Relaxed structures: PbCdSn2S4

Biaxial strain was applied to PbCdSn2S4 in the (100) plane. Positive strain is tensile. Indices refer to the conventional cell of the ordered crystal (C2/m). On the hexagonal axes of the simpler crystal in which Cd and Pb aren't told apart, (100) is of the type {0001}. The atoms and the rest of the lattice relaxed, so that the only stress is the imposed one.

PbCdSn2S4 (C2/m), -0.75% biaxial strain in the (100) plane, relaxed in PBEsol (VASP):
{"group": "C2/m", "cell": {"a": 13.378, "b": 4.02, "c": 7.021, "beta": 100.26}, "sites": [["Cd", "2a", 0, 0, 0], ["Pb", "2d", 0, 0.5, 0.5], ["S", "4i", 0.1186, 0.5, 0.8918], ["S", "4i", 0.1252, 0, 0.3548], ["Sn", "4i", 0.2479, 0.5, 0.2423]]}

PbCdSn2S4 (C2/m), -1.5% biaxial strain in the (100) plane, relaxed in PBEsol (VASP):
{"group": "C2/m", "cell": {"a": 13.487, "b": 3.99, "c": 6.968, "beta": 100.03}, "sites": [["Cd", "2a", 0, 0, 0], ["Pb", "2d", 0, 0.5, 0.5], ["S", "4i", 0.1181, 0.5, 0.8916], ["S", "4i", 0.1258, 0, 0.3564], ["Sn", "4i", 0.2483, 0.5, 0.243]]}

PbCdSn2S4 (C2/m), -2.25% biaxial strain in the (100) plane, relaxed in PBEsol (VASP):
{"group": "C2/m", "cell": {"a": 13.591, "b": 3.959, "c": 6.915, "beta": 99.71}, "sites": [["Cd", "2a", 0, 0, 0], ["Pb", "2d", 0, 0.5, 0.5], ["S", "4i", 0.1173, 0.5, 0.8912], ["S", "4i", 0.127, 0, 0.3589], ["Sn", "4i", 0.249, 0.5, 0.2438]]}

PbCdSn2S4 (C2/m), -2.25% biaxial strain in the (100) plane, other dimensions held, relaxed in PBEsol (VASP):
{"group": "C2/m", "cell": {"a": 13.259, "b": 3.959, "c": 6.915, "beta": 100.28}, "sites": [["Cd", "2a", 0, 0, 0], ["Pb", "2d", 0, 0.5, 0.5], ["S", "4i", 0.1181, 0.5, 0.8914], ["S", "4i", 0.1268, 0, 0.3575], ["Sn", "4i", 0.2495, 0, 0.7553]]}
